Relaxed structures: Ge2Si5C

In Ge2Si5C, every Si atom was replaced by Sn or Pb. Each began in the structure of Ge2Si5C, and the atoms and the lattice relaxed within its symmetry.

Ge2Sn5C (Pm), relaxed in PBE (VASP):
{"group": "Pm", "cell": {"a": 7.428, "b": 4.236, "c": 7.532, "beta": 109.7}, "sites": [["C", "1a", 0.6054, 0, 0.8709], ["Ge", "1a", 0.309, 0, 0.7725], ["Ge", "1b", 0.2486, 0.5, 0.2424], ["Sn", "1a", 0.1383, 0, 0.3861], ["Sn", "1a", 0.7292, 0, 0.191], ["Sn", "1b", 0.1363, 0.5, 0.8735], ["Sn", "1b", 0.6179, 0.5, 0.3802], ["Sn", "1b", 0.7153, 0.5, 0.7835]]}
